Relaxed structures: Hf3ZrPd4Ge4

Biaxial strain was applied to Hf3ZrPd4Ge4 in the (001) plane. Positive strain is tensile. Indices refer to the conventional cell of the ordered crystal (Pm). The atoms and the rest of the lattice relaxed, so that the only stress is the imposed one.

Hf3ZrPd4Ge4 (Pm), relaxed in PBE0 (our DFT code):
{"group": "Pm", "cell": {"a": 6.662, "b": 3.946, "c": 7.687, "beta": 90.05}, "sites": [["Ge", "1a", 0.2499, 0, 0.1231], ["Ge", "1a", 0.7494, 0, 0.3772], ["Ge", "1b", 0.2504, 0.5, 0.6236], ["Ge", "1b", 0.7495, 0.5, 0.8763], ["Hf", "1a", 0.5303, 0, 0.6844], ["Hf", "1b", 0.4693, 0.5, 0.3157], ["Hf", "1b", 0.9693, 0.5, 0.1852], ["Pd", "1a", 0.1419, 0, 0.4376], ["Pd", "1a", 0.642, 0, 0.0619], ["Pd", "1b", 0.3598, 0.5, 0.9393], ["Pd", "1b", 0.8579, 0.5, 0.5601], ["Zr", "1a", 0.0302, 0, 0.8154]]}

Hf3ZrPd4Ge4 (Pm), relaxed in HSE06 (our DFT code):
{"group": "Pm", "cell": {"a": 6.661, "b": 3.946, "c": 7.69, "beta": 90.05}, "sites": [["Ge", "1a", 0.2501, 0, 0.1231], ["Ge", "1a", 0.7497, 0, 0.3773], ["Ge", "1b", 0.25, 0.5, 0.6236], ["Ge", "1b", 0.7492, 0.5, 0.8763], ["Hf", "1a", 0.5303, 0, 0.6844], ["Hf", "1b", 0.4694, 0.5, 0.3158], ["Hf", "1b", 0.9694, 0.5, 0.1852], ["Pd", "1a", 0.1418, 0, 0.4375], ["Pd", "1a", 0.642, 0, 0.0621], ["Pd", "1b", 0.3599, 0.5, 0.9392], ["Pd", "1b", 0.8579, 0.5, 0.5602], ["Zr", "1a", 0.0302, 0, 0.8155]]}

Hf3ZrPd4Ge4 (Pm), relaxed in optB88-vdW (CP2K):
{"group": "Pm", "cell": {"a": 6.714, "b": 3.979, "c": 7.775, "beta": 90.02}, "sites": [["Ge", "1a", 0.2542, 0, 0.3781], ["Ge", "1a", 0.7528, 0, 0.1219], ["Ge", "1b", 0.2462, 0.5, 0.8786], ["Ge", "1b", 0.7453, 0.5, 0.6208], ["Hf", "1a", 0.4678, 0, 0.6864], ["Hf", "1a", 0.9679, 0, 0.8132], ["Hf", "1b", 0.5315, 0.5, 0.313], ["Pd", "1a", 0.3615, 0, 0.0618], ["Pd", "1a", 0.8584, 0, 0.439], ["Pd", "1b", 0.1411, 0.5, 0.564], ["Pd", "1b", 0.6414, 0.5, 0.9365], ["Zr", "1b", 0.0319, 0.5, 0.1867]]}

Hf3ZrPd4Ge4 (Pm), -1% biaxial strain in the (001) plane, relaxed in r2SCAN (our DFT code):
{"group": "Pm", "cell": {"a": 6.598, "b": 3.9, "c": 7.764, "beta": 90.03}, "sites": [["Ge", "1a", 0.2499, 0, 0.1241], ["Ge", "1a", 0.7494, 0, 0.3766], ["Ge", "1b", 0.251, 0.5, 0.6237], ["Ge", "1b", 0.7487, 0.5, 0.876], ["Hf", "1a", 0.5328, 0, 0.6832], ["Hf", "1b", 0.4671, 0.5, 0.3167], ["Hf", "1b", 0.9669, 0.5, 0.1842], ["Pd", "1a", 0.1413, 0, 0.4361], ["Pd", "1a", 0.6412, 0, 0.0637], ["Pd", "1b", 0.3609, 0.5, 0.938], ["Pd", "1b", 0.8583, 0.5, 0.5613], ["Zr", "1a", 0.0325, 0, 0.8164]]}

Hf3ZrPd4Ge4 (Pm), -1% biaxial strain in the (001) plane, relaxed in PBEsol (our DFT code):
{"group": "Pm", "cell": {"a": 6.539, "b": 3.88, "c": 7.716, "beta": 90.04}, "sites": [["Ge", "1a", 0.2512, 0, 0.1243], ["Ge", "1a", 0.7506, 0, 0.3762], ["Ge", "1b", 0.2493, 0.5, 0.6244], ["Ge", "1b", 0.7479, 0.5, 0.8756], ["Hf", "1a", 0.5325, 0, 0.6826], ["Hf", "1b", 0.4672, 0.5, 0.3175], ["Hf", "1b", 0.9672, 0.5, 0.1834], ["Pd", "1a", 0.1418, 0, 0.437], ["Pd", "1a", 0.6421, 0, 0.0627], ["Pd", "1b", 0.3601, 0.5, 0.9387], ["Pd", "1b", 0.8576, 0.5, 0.5607], ["Zr", "1a", 0.0326, 0, 0.817]]}

Hf3ZrPd4Ge4 (Pm), -1% biaxial strain in the (001) plane, relaxed in PBE0 (our DFT code):
{"group": "Pm", "cell": {"a": 6.595, "b": 3.907, "c": 7.743, "beta": 90.03}, "sites": [["Ge", "1a", 0.2499, 0, 0.1234], ["Ge", "1a", 0.7494, 0, 0.3768], ["Ge", "1b", 0.2503, 0.5, 0.6241], ["Ge", "1b", 0.7495, 0.5, 0.876], ["Hf", "1a", 0.532, 0, 0.6837], ["Hf", "1b", 0.4675, 0.5, 0.3165], ["Hf", "1b", 0.9676, 0.5, 0.1843], ["Pd", "1a", 0.142, 0, 0.4366], ["Pd", "1a", 0.6422, 0, 0.063], ["Pd", "1b", 0.36, 0.5, 0.9383], ["Pd", "1b", 0.8577, 0.5, 0.5612], ["Zr", "1a", 0.0319, 0, 0.8161]]}

Hf3ZrPd4Ge4 (Pm), -1% biaxial strain in the (001) plane, relaxed in HSE06 (our DFT code):
{"group": "Pm", "cell": {"a": 6.594, "b": 3.907, "c": 7.746, "beta": 90.03}, "sites": [["Ge", "1a", 0.2502, 0, 0.1234], ["Ge", "1a", 0.7498, 0, 0.3769], ["Ge", "1b", 0.25, 0.5, 0.624], ["Ge", "1b", 0.7492, 0.5, 0.876], ["Hf", "1a", 0.532, 0, 0.6836], ["Hf", "1b", 0.4676, 0.5, 0.3165], ["Hf", "1b", 0.9676, 0.5, 0.1843], ["Pd", "1a", 0.142, 0, 0.4365], ["Pd", "1a", 0.6422, 0, 0.0632], ["Pd", "1b", 0.36, 0.5, 0.9381], ["Pd", "1b", 0.8577, 0.5, 0.5613], ["Zr", "1a", 0.0319, 0, 0.8162]]}

Hf3ZrPd4Ge4 (Pm), -0.5% biaxial strain in the (001) plane, relaxed in r2SCAN (our DFT code):
{"group": "Pm", "cell": {"a": 6.631, "b": 3.92, "c": 7.733, "beta": 90.03}, "sites": [["Ge", "1a", 0.2499, 0, 0.1239], ["Ge", "1a", 0.7493, 0, 0.3768], ["Ge", "1b", 0.2511, 0.5, 0.6235], ["Ge", "1b", 0.7487, 0.5, 0.8762], ["Hf", "1a", 0.5319, 0, 0.6837], ["Hf", "1b", 0.468, 0.5, 0.3162], ["Hf", "1b", 0.9678, 0.5, 0.1847], ["Pd", "1a", 0.1411, 0, 0.4367], ["Pd", "1a", 0.6409, 0, 0.0631], ["Pd", "1b", 0.3611, 0.5, 0.9385], ["Pd", "1b", 0.8585, 0.5, 0.5608], ["Zr", "1a", 0.0317, 0, 0.816]]}

Hf3ZrPd4Ge4 (Pm), -0.5% biaxial strain in the (001) plane, relaxed in PBEsol (our DFT code):
{"group": "Pm", "cell": {"a": 6.572, "b": 3.9, "c": 7.685, "beta": 90.05}, "sites": [["Ge", "1a", 0.2513, 0, 0.1241], ["Ge", "1a", 0.7507, 0, 0.3764], ["Ge", "1b", 0.2492, 0.5, 0.6242], ["Ge", "1b", 0.748, 0.5, 0.8757], ["Hf", "1a", 0.5316, 0, 0.683], ["Hf", "1b", 0.468, 0.5, 0.317], ["Hf", "1b", 0.9682, 0.5, 0.1838], ["Pd", "1a", 0.1415, 0, 0.4375], ["Pd", "1a", 0.6418, 0, 0.0622], ["Pd", "1b", 0.3604, 0.5, 0.9392], ["Pd", "1b", 0.8578, 0.5, 0.5602], ["Zr", "1a", 0.0317, 0, 0.8167]]}

Hf3ZrPd4Ge4 (Pm), -0.5% biaxial strain in the (001) plane, relaxed in PBE0 (our DFT code):
{"group": "Pm", "cell": {"a": 6.628, "b": 3.926, "c": 7.714, "beta": 90.04}, "sites": [["Ge", "1a", 0.2498, 0, 0.1233], ["Ge", "1a", 0.7494, 0, 0.377], ["Ge", "1b", 0.2504, 0.5, 0.6238], ["Ge", "1b", 0.7495, 0.5, 0.8761], ["Hf", "1a", 0.5312, 0, 0.6841], ["Hf", "1b", 0.4684, 0.5, 0.316], ["Hf", "1b", 0.9685, 0.5, 0.1848], ["Pd", "1a", 0.1419, 0, 0.4371], ["Pd", "1a", 0.6421, 0, 0.0625], ["Pd", "1b", 0.3599, 0.5, 0.9388], ["Pd", "1b", 0.8578, 0.5, 0.5606], ["Zr", "1a", 0.031, 0, 0.8158]]}

Hf3ZrPd4Ge4 (Pm), -0.5% biaxial strain in the (001) plane, relaxed in HSE06 (our DFT code):
{"group": "Pm", "cell": {"a": 6.627, "b": 3.927, "c": 7.717, "beta": 90.04}, "sites": [["Ge", "1a", 0.2501, 0, 0.1232], ["Ge", "1a", 0.7497, 0, 0.3771], ["Ge", "1b", 0.25, 0.5, 0.6238], ["Ge", "1b", 0.7492, 0.5, 0.8762], ["Hf", "1a", 0.5312, 0, 0.684], ["Hf", "1b", 0.4685, 0.5, 0.3161], ["Hf", "1b", 0.9685, 0.5, 0.1848], ["Pd", "1a", 0.1419, 0, 0.437], ["Pd", "1a", 0.642, 0, 0.0626], ["Pd", "1b", 0.36, 0.5, 0.9386], ["Pd", "1b", 0.8578, 0.5, 0.5607], ["Zr", "1a", 0.031, 0, 0.8158]]}

Hf3ZrPd4Ge4 (Pm), +0.5% biaxial strain in the (001) plane, relaxed in r2SCAN (our DFT code):
{"group": "Pm", "cell": {"a": 6.698, "b": 3.959, "c": 7.675, "beta": 90.04}, "sites": [["Ge", "1a", 0.2499, 0, 0.1234], ["Ge", "1a", 0.7493, 0, 0.3773], ["Ge", "1b", 0.2512, 0.5, 0.6231], ["Ge", "1b", 0.7488, 0.5, 0.8767], ["Hf", "1a", 0.5301, 0, 0.6846], ["Hf", "1b", 0.4698, 0.5, 0.3153], ["Hf", "1b", 0.9696, 0.5, 0.1857], ["Pd", "1a", 0.1408, 0, 0.4377], ["Pd", "1a", 0.6404, 0, 0.0619], ["Pd", "1b", 0.3614, 0.5, 0.9395], ["Pd", "1b", 0.8589, 0.5, 0.5597], ["Zr", "1a", 0.0299, 0, 0.8152]]}

Hf3ZrPd4Ge4 (Pm), +0.5% biaxial strain in the (001) plane, relaxed in PBEsol (our DFT code):
{"group": "Pm", "cell": {"a": 6.638, "b": 3.939, "c": 7.628, "beta": 90.05}, "sites": [["Ge", "1a", 0.2513, 0, 0.1237], ["Ge", "1a", 0.7507, 0, 0.3768], ["Ge", "1b", 0.2492, 0.5, 0.6238], ["Ge", "1b", 0.7479, 0.5, 0.8761], ["Hf", "1a", 0.5297, 0, 0.6839], ["Hf", "1b", 0.4699, 0.5, 0.3162], ["Hf", "1b", 0.97, 0.5, 0.1847], ["Pd", "1a", 0.1412, 0, 0.4385], ["Pd", "1a", 0.6412, 0, 0.0611], ["Pd", "1b", 0.3607, 0.5, 0.9401], ["Pd", "1b", 0.8583, 0.5, 0.5591], ["Zr", "1a", 0.0299, 0, 0.8159]]}

Hf3ZrPd4Ge4 (Pm), +0.5% biaxial strain in the (001) plane, relaxed in PBE0 (our DFT code):
{"group": "Pm", "cell": {"a": 6.695, "b": 3.966, "c": 7.66, "beta": 90.06}, "sites": [["Ge", "1a", 0.2499, 0, 0.123], ["Ge", "1a", 0.7494, 0, 0.3775], ["Ge", "1b", 0.2504, 0.5, 0.6234], ["Ge", "1b", 0.7495, 0.5, 0.8765], ["Hf", "1a", 0.5295, 0, 0.6848], ["Hf", "1b", 0.4703, 0.5, 0.3153], ["Hf", "1b", 0.9703, 0.5, 0.1857], ["Pd", "1a", 0.1418, 0, 0.4382], ["Pd", "1a", 0.642, 0, 0.0613], ["Pd", "1b", 0.3597, 0.5, 0.9398], ["Pd", "1b", 0.8579, 0.5, 0.5595], ["Zr", "1a", 0.0293, 0, 0.8151]]}

Hf3ZrPd4Ge4 (Pm), +0.5% biaxial strain in the (001) plane, relaxed in HSE06 (our DFT code):
{"group": "Pm", "cell": {"a": 6.694, "b": 3.967, "c": 7.662, "beta": 90.06}, "sites": [["Ge", "1a", 0.2502, 0, 0.1229], ["Ge", "1a", 0.7497, 0, 0.3776], ["Ge", "1b", 0.2501, 0.5, 0.6233], ["Ge", "1b", 0.7492, 0.5, 0.8765], ["Hf", "1a", 0.5295, 0, 0.6847], ["Hf", "1b", 0.4703, 0.5, 0.3154], ["Hf", "1b", 0.9703, 0.5, 0.1856], ["Pd", "1a", 0.1418, 0, 0.438], ["Pd", "1a", 0.642, 0, 0.0615], ["Pd", "1b", 0.3598, 0.5, 0.9397], ["Pd", "1b", 0.858, 0.5, 0.5596], ["Zr", "1a", 0.0293, 0, 0.8152]]}

Hf3ZrPd4Ge4 (Pm), +1% biaxial strain in the (001) plane, relaxed in r2SCAN (our DFT code):
{"group": "Pm", "cell": {"a": 6.731, "b": 3.979, "c": 7.647, "beta": 90.04}, "sites": [["Ge", "1a", 0.2499, 0, 0.1232], ["Ge", "1a", 0.7492, 0, 0.3776], ["Ge", "1b", 0.2513, 0.5, 0.6228], ["Ge", "1b", 0.7488, 0.5, 0.877], ["Hf", "1a", 0.5292, 0, 0.6851], ["Hf", "1b", 0.4708, 0.5, 0.3148], ["Hf", "1b", 0.9705, 0.5, 0.1862], ["Pd", "1a", 0.1406, 0, 0.4381], ["Pd", "1a", 0.6401, 0, 0.0614], ["Pd", "1b", 0.3616, 0.5, 0.94], ["Pd", "1b", 0.8591, 0.5, 0.5591], ["Zr", "1a", 0.0291, 0, 0.8148]]}

Hf3ZrPd4Ge4 (Pm), +1% biaxial strain in the (001) plane, relaxed in PBEsol (our DFT code):
{"group": "Pm", "cell": {"a": 6.671, "b": 3.958, "c": 7.6, "beta": 90.04}, "sites": [["Ge", "1a", 0.2513, 0, 0.1235], ["Ge", "1a", 0.7508, 0, 0.3771], ["Ge", "1b", 0.2492, 0.5, 0.6235], ["Ge", "1b", 0.7478, 0.5, 0.8764], ["Hf", "1a", 0.5288, 0, 0.6844], ["Hf", "1b", 0.471, 0.5, 0.3158], ["Hf", "1b", 0.9709, 0.5, 0.1851], ["Pd", "1a", 0.141, 0, 0.4389], ["Pd", "1a", 0.6408, 0, 0.0606], ["Pd", "1b", 0.3609, 0.5, 0.9406], ["Pd", "1b", 0.8586, 0.5, 0.5586], ["Zr", "1a", 0.0289, 0, 0.8156]]}

Hf3ZrPd4Ge4 (Pm), +1% biaxial strain in the (001) plane, relaxed in PBE0 (our DFT code):
{"group": "Pm", "cell": {"a": 6.728, "b": 3.986, "c": 7.634, "beta": 90.07}, "sites": [["Ge", "1a", 0.2499, 0, 0.1228], ["Ge", "1a", 0.7494, 0, 0.3777], ["Ge", "1b", 0.2503, 0.5, 0.6231], ["Ge", "1b", 0.7495, 0.5, 0.8767], ["Hf", "1a", 0.5286, 0, 0.6852], ["Hf", "1b", 0.4712, 0.5, 0.315], ["Hf", "1b", 0.9712, 0.5, 0.1861], ["Pd", "1a", 0.1418, 0, 0.4387], ["Pd", "1a", 0.642, 0, 0.0608], ["Pd", "1b", 0.3596, 0.5, 0.9403], ["Pd", "1b", 0.858, 0.5, 0.5589], ["Zr", "1a", 0.0284, 0, 0.8148]]}

Hf3ZrPd4Ge4 (Pm), +1% biaxial strain in the (001) plane, relaxed in HSE06 (our DFT code):
{"group": "Pm", "cell": {"a": 6.727, "b": 3.986, "c": 7.636, "beta": 90.07}, "sites": [["Ge", "1a", 0.2502, 0, 0.1227], ["Ge", "1a", 0.7497, 0, 0.3778], ["Ge", "1b", 0.25, 0.5, 0.6231], ["Ge", "1b", 0.7492, 0.5, 0.8767], ["Hf", "1a", 0.5286, 0, 0.6851], ["Hf", "1b", 0.4712, 0.5, 0.315], ["Hf", "1b", 0.9712, 0.5, 0.1861], ["Pd", "1a", 0.1418, 0, 0.4385], ["Pd", "1a", 0.6419, 0, 0.061], ["Pd", "1b", 0.3597, 0.5, 0.9402], ["Pd", "1b", 0.858, 0.5, 0.559], ["Zr", "1a", 0.0284, 0, 0.8148]]}

Hf3ZrPd4Ge4 (Pm), +1% biaxial strain in the (001) plane, relaxed in optB88-vdW (CP2K):
{"group": "Pm", "cell": {"a": 6.781, "b": 4.019, "c": 7.715, "beta": 90.02}, "sites": [["Ge", "1a", 0.2546, 0, 0.3788], ["Ge", "1a", 0.7532, 0, 0.1213], ["Ge", "1b", 0.2458, 0.5, 0.8793], ["Ge", "1b", 0.7449, 0.5, 0.6202], ["Hf", "1a", 0.4696, 0, 0.6877], ["Hf", "1a", 0.9697, 0, 0.8118], ["Hf", "1b", 0.5298, 0.5, 0.3116], ["Pd", "1a", 0.362, 0, 0.0608], ["Pd", "1a", 0.8589, 0, 0.4402], ["Pd", "1b", 0.1406, 0.5, 0.5629], ["Pd", "1b", 0.6407, 0.5, 0.9377], ["Zr", "1b", 0.0301, 0.5, 0.1878]]}

Hf3ZrPd4Ge4 (Pm), +1% biaxial strain in the (001) plane, other dimensions held, relaxed in r2SCAN (our DFT code):
{"group": "Pm", "cell": {"a": 6.731, "b": 3.979, "c": 7.704, "beta": 90.04}, "sites": [["Ge", "1a", 0.2496, 0, 0.1232], ["Ge", "1a", 0.749, 0, 0.3775], ["Ge", "1b", 0.2514, 0.5, 0.6229], ["Ge", "1b", 0.749, 0.5, 0.8769], ["Hf", "1a", 0.53, 0, 0.685], ["Hf", "1b", 0.4699, 0.5, 0.3149], ["Hf", "1b", 0.9697, 0.5, 0.1861], ["Pd", "1a", 0.1406, 0, 0.4376], ["Pd", "1a", 0.6402, 0, 0.062], ["Pd", "1b", 0.3617, 0.5, 0.9395], ["Pd", "1b", 0.859, 0.5, 0.5596], ["Zr", "1a", 0.0299, 0, 0.8149]]}

Hf3ZrPd4Ge4 (Pm), +1% biaxial strain in the (001) plane, other dimensions held, relaxed in PBEsol (our DFT code):
{"group": "Pm", "cell": {"a": 6.671, "b": 3.958, "c": 7.656, "beta": 90.05}, "sites": [["Ge", "1a", 0.2512, 0, 0.1235], ["Ge", "1a", 0.7506, 0, 0.377], ["Ge", "1b", 0.2493, 0.5, 0.6236], ["Ge", "1b", 0.7479, 0.5, 0.8763], ["Hf", "1a", 0.5295, 0, 0.6842], ["Hf", "1b", 0.4701, 0.5, 0.3159], ["Hf", "1b", 0.9702, 0.5, 0.185], ["Pd", "1a", 0.1411, 0, 0.4384], ["Pd", "1a", 0.641, 0, 0.0611], ["Pd", "1b", 0.361, 0.5, 0.9402], ["Pd", "1b", 0.8584, 0.5, 0.559], ["Zr", "1a", 0.0297, 0, 0.8157]]}

Hf3ZrPd4Ge4 (Pm), +1% biaxial strain in the (001) plane, other dimensions held, relaxed in PBE0 (our DFT code):
{"group": "Pm", "cell": {"a": 6.728, "b": 3.986, "c": 7.686, "beta": 90.05}, "sites": [["Ge", "1a", 0.2497, 0, 0.1228], ["Ge", "1a", 0.7492, 0, 0.3777], ["Ge", "1b", 0.2505, 0.5, 0.6232], ["Ge", "1b", 0.7497, 0.5, 0.8766], ["Hf", "1a", 0.5293, 0, 0.6851], ["Hf", "1b", 0.4704, 0.5, 0.315], ["Hf", "1b", 0.9704, 0.5, 0.186], ["Pd", "1a", 0.1418, 0, 0.4381], ["Pd", "1a", 0.6419, 0, 0.0613], ["Pd", "1b", 0.3599, 0.5, 0.9399], ["Pd", "1b", 0.858, 0.5, 0.5594], ["Zr", "1a", 0.0291, 0, 0.8148]]}

Hf3ZrPd4Ge4 (Pm), +1% biaxial strain in the (001) plane, other dimensions held, relaxed in HSE06 (our DFT code):
{"group": "Pm", "cell": {"a": 6.727, "b": 3.986, "c": 7.689, "beta": 90.05}, "sites": [["Ge", "1a", 0.25, 0, 0.1227], ["Ge", "1a", 0.7495, 0, 0.3777], ["Ge", "1b", 0.2502, 0.5, 0.6232], ["Ge", "1b", 0.7494, 0.5, 0.8767], ["Hf", "1a", 0.5293, 0, 0.685], ["Hf", "1b", 0.4704, 0.5, 0.3151], ["Hf", "1b", 0.9704, 0.5, 0.186], ["Pd", "1a", 0.1417, 0, 0.438], ["Pd", "1a", 0.6419, 0, 0.0615], ["Pd", "1b", 0.36, 0.5, 0.9397], ["Pd", "1b", 0.858, 0.5, 0.5595], ["Zr", "1a", 0.0291, 0, 0.8149]]}
